Computed properties of CoCu6 (R-3)

This crystal was modelled from NiCu6 (R-3; itself made from Cu by substitution) by replacing Ni by Co.

Structure relaxed by r2SCAN in our DFT code. Also run on that structure: PBEsol+SOC (VASP). Relaxed separately: the hybrid HISS (our DFT code) and PBEsol (our DFT code).

Computing times, on virtual CPUs of a shared AMD EPYC server
Method | k-points | One run
r2SCAN (our DFT code) | 9×9×9 | 2.3 min on 2 CPUs
PBEsol (our DFT code) | 9×9×9 | 1.7 min on 1 CPU
PBEsol+SOC (VASP) | 9×9×9 | not given
r2SCAN (our DFT code, second run) | 9×9×9 | 2.3 min on 1 CPU
HISS (our DFT code) | 7×7×7 | 2.9 min on 8 CPUs
PBEsol+DMFT (w2dynamics) | 10×10×10 | not given
One run is the wall time to compute the 7-atom cell from scratch, at fixed geometry with those k-points, plus any analysis of its bands, orbitals and charges, which differs between methods. DMFT's k-points and times are for primitive cells, which can have fewer atoms, and one run covers its bands and all the iterations of its loop.

r2SCAN tends to overstate a metal's moments. HISS tends to make a metal's bands too wide and its moments too large, so a GGA is often nearer to measurement. HISS is a doubly range-separated hybrid on PBE, with exact exchange only at middle range. The density of states is a broadened average over interpolated bands, and can be 20% or more from the value at the Fermi level itself. Bulk CoCu6 was computed with parallel spins. At its relaxed geometry under PBEsol, the lower of two antiparallel starts ends within 15 meV per magnetic atom, so the true order is left open. That test may not hold for r2SCAN, which finds much larger moments.

Property | r2SCAN | HISS | PBEsol | PBEsol+SOC
Formation energy (eV/atom) | 0.073 | n/a | 0.093 | n/a
Spin moment per atom (μB) | 0.27 | 0.27 | 0.19 | 0.20
Volume per atom (Å³) | 11.49 | 12.11 | 11.18 | n/a
Bulk modulus (GPa) | 159 | n/a | 173 | n/a
Density of states at E_F (states/eV per atom) | 0.39 | 0.23 | 0.73 | 0.72
Shear modulus (GPa) | 61 | n/a | 65 | n/a
Debye temperature from elasticity (K) | 384 | n/a | 395 | n/a
Highest phonon at Γ (cm⁻¹) | n/a | n/a | 255 | n/a

It has no band gap in r2SCAN, and the states at the Fermi level are mainly Co d, Cu s and Cu d. It has none in HISS either. Dynamical mean-field theory (PBEsol+DMFT in w2dynamics; U = 7.3 eV and J = 0.88 eV on Co d) describes the paramagnet at 600 K. Such results depend on U and J. The paramagnet is a metal whose quasiparticles are damped, so its mass enhancement is rough. It has a mass enhancement of 2.9 and unscreened d moments of up to 1.1 μB.

At 0 K, PBEsol finds no imaginary vibration at the zone centre. In r2SCAN it is unstable against its elements.

Trigonal, R-3 (No. 148, hexagonal axes), with a = 6.698 Å, c = 6.208 Å
Co 3a (0, 0, 0)
Cu 18f (0.1422, 0.4283, 0.000)